Relaxed structures: NbMn4In

In NbMn4In, one In atom in 4 was replaced by Ge, Hg or Pb. All runs used one cell of 24 atoms, in which the atoms and the lattice relaxed.

NbMn4In (F-43m), spin-polarized, relaxed in PBEsol:
{"group": "F-43m", "cell": {"a": 6.783}, "sites": [["In", "4c", 0.25, 0.25, 0.25], ["Mn", "16e", 0.1244, 0.1244, 0.6244], ["Nb", "4a", 0, 0, 0]]}

Ge substituting for In in NbMn4In (F-43m), 1 in 4, spin-polarized, relaxed in PBEsol:
{"group": "P-43m", "cell": {"a": 6.75}, "sites": [["Ge", "1b", 0.5, 0.5, 0.5], ["In", "3d", 0, 0, 0.5], ["Mn", "4e", 0.1257, 0.1257, 0.8743], ["Mn", "12i", 0.129, 0.3759, 0.6241], ["Nb", "4e", 0.2529, 0.2529, 0.2529]]}

Ge substituting for In in NbMn4In (F-43m), 1 in 4, spin-polarized, relaxed in r2SCAN (doubtful):
{"group": "P-43m", "cell": {"a": 6.98}, "sites": [["Ge", "1b", 0.5, 0.5, 0.5], ["In", "3d", 0, 0, 0.5], ["Mn", "4e", 0.1266, 0.1266, 0.8734], ["Mn", "12i", 0.131, 0.381, 0.619], ["Nb", "4e", 0.2543, 0.2543, 0.2543]]}

Hg substituting for In in NbMn4In (F-43m), 1 in 4, spin-polarized, relaxed in PBEsol:
{"group": "P-43m", "cell": {"a": 6.78}, "sites": [["Hg", "1b", 0.5, 0.5, 0.5], ["In", "3d", 0, 0, 0.5], ["Mn", "4e", 0.1258, 0.1258, 0.8742], ["Mn", "12i", 0.1259, 0.3742, 0.6258], ["Nb", "4e", 0.2509, 0.2509, 0.2509]]}

Hg substituting for In in NbMn4In (F-43m), 1 in 4, spin-polarized, relaxed in r2SCAN (doubtful):
{"group": "P-43m", "cell": {"a": 7.242}, "sites": [["Hg", "1b", 0.5, 0.5, 0.5], ["In", "3d", 0, 0, 0.5], ["Mn", "4e", 0.1162, 0.1162, 0.8838], ["Mn", "12i", 0.1195, 0.3727, 0.6273], ["Nb", "4e", 0.2499, 0.2499, 0.2499]]}

Pb substituting for In in NbMn4In (F-43m), 1 in 4, spin-polarized, relaxed in PBEsol:
{"group": "P-43m", "cell": {"a": 6.8}, "sites": [["In", "3d", 0, 0, 0.5], ["Mn", "4e", 0.1255, 0.1255, 0.8745], ["Mn", "12i", 0.1231, 0.3732, 0.6268], ["Nb", "4e", 0.2485, 0.2485, 0.2485], ["Pb", "1b", 0.5, 0.5, 0.5]]}

Pb substituting for In in NbMn4In (F-43m), 1 in 4, spin-polarized, relaxed in r2SCAN (doubtful):
{"group": "P-43m", "cell": {"a": 7.306}, "sites": [["In", "3d", 0, 0, 0.5], ["Mn", "4e", 0.127, 0.127, 0.873], ["Mn", "12i", 0.1187, 0.3736, 0.6264], ["Nb", "4e", 0.2594, 0.2594, 0.2594], ["Pb", "1b", 0.5, 0.5, 0.5]]}
